Relaxed structures: PbSe

In a sheet of PbSe, every Pb atom was replaced by Zn, Ge, Cd or Sn. Each began in the structure of PbSe, and the atoms and the in-plane lattice relaxed within its symmetry.

A sheet of ZnSe, unstable to distortion according to a learned potential, relaxed in PBE (GPAW):
4
Lattice="3.6716 0 0 0 3.6716 0 0 0 15.4427" pbc="T T F"
Se 0.918 0 6.168
Zn 2.754 1.836 6.744
Zn 0.918 0 8.699
Se 2.754 1.836 9.274

A sheet of GeSe, unstable to distortion according to a learned potential, relaxed in PBE (GPAW):
4
Lattice="4.0458 0 0 0 4.0458 0 0 0 15.4333" pbc="T T F"
Se 1.011 0 6.366
Ge 3.034 2.023 6.554
Ge 1.011 0 8.879
Se 3.034 2.023 9.068

A sheet of SnSe, relaxed in PBE (GPAW):
4
Lattice="4.3082 0 0 0 4.3082 0 0 0 15.8043" pbc="T T F"
Se 1.077 0 6.545
Sn 3.231 2.154 6.544
Sn 1.077 0 9.26
Se 3.231 2.154 9.26

A sheet of SnSe, held on the lattice of PbSe, relaxed in PBE (GPAW):
4
Lattice="4.4031 0 0 0 4.4031 0 0 0 15.9005" pbc="T T F"
Se 1.101 0 6.593
Sn 3.302 2.202 6.61
Sn 1.101 0 9.291
Se 3.302 2.202 9.307
